Relaxed structures: VRuO4

Films of VRuO4 with (010) faces were cut to different thicknesses. Each has the bulk's composition, and bare surfaces. The in-plane lattice was held at the bulk's, and all atoms relaxed.

VRuO4 (P21/c), relaxed in LDA (VASP):
{"group": "P2_1/c", "cell": {"a": 4.75, "b": 4.733, "c": 4.742, "beta": 90.45}, "sites": [["O", "4e", 0.1559, 0.647, 0.8553], ["O", "4e", 0.3545, 0.1538, 0.8436], ["Ru", "2a", 0, 0, 0], ["V", "2d", 0.5, 0, 0.5]]}

The (010) surface of VRuO4 (P21/c), 4.7 Å film, relaxed in LDA (VASP):
12
Lattice="4.7419 0 0 -0.0371 4.75 0 0 0 16.822" pbc="T T F"
O 3.826 1.559 6.545
O 3.015 3.887 6.548
Ru 4.615 0.04 7.32
V 2.669 2.488 7.453
O 0.801 3.101 7.731
O 1.579 0.8 7.859
O 3.95 0.8 8.963
O 3.172 3.101 9.091
V 0.298 2.488 9.369
Ru 2.244 0.04 9.502
O 1.455 1.559 10.277
O 0.644 3.887 10.274

The (010) surface of VRuO4 (P21/c), 7.1 Å film, relaxed in LDA (VASP):
18
Lattice="4.7419 0 0 -0.0371 4.75 0 0 0 19.1885" pbc="T T F"
O 2.991 3.856 6.425
O 3.749 1.511 6.666
V 2.492 2.504 7.32
Ru 4.609 4.732 7.29
O 1.577 0.711 7.893
O 0.684 3.035 7.909
O 4.046 0.711 8.946
O 3.094 3.062 8.917
Ru 2.371 0 9.594
V -0.019 2.375 9.594
O 0.659 4.039 10.243
O 1.611 1.688 10.271
O 4.021 1.715 11.279
O 3.128 4.039 11.295
Ru 0.096 0.018 11.898
V 2.213 2.246 11.869
O 0.956 3.239 12.522
O 1.714 0.894 12.763

The (010) surface of VRuO4 (P21/c), 9.5 Å film, relaxed in LDA (VASP):
24
Lattice="4.7419 0 0 -0.0371 4.75 0 0 0 21.555" pbc="T T F"
O 2.913 4.036 6.495
O 3.69 1.634 6.628
Ru 4.576 0.102 7.279
V 2.507 2.641 7.381
O 0.695 3.216 7.8
O 1.451 1.004 8.142
O 3.243 2.972 8.923
O 4.013 0.62 8.983
V 0.304 2.183 9.444
Ru 2.339 4.647 9.643
O 0.697 3.848 10.277
O 1.801 1.596 10.423
O 4.172 1.596 11.132
O 3.068 3.848 11.278
Ru -0.032 4.647 11.912
V 2.675 2.183 12.111
O 1.642 0.62 12.572
O 0.872 2.972 12.632
O 3.822 1.004 13.413
O 3.066 3.216 13.755
V 0.136 2.641 14.174
Ru 2.205 0.102 14.276
O 1.319 1.634 14.927
O 0.542 4.036 15.06
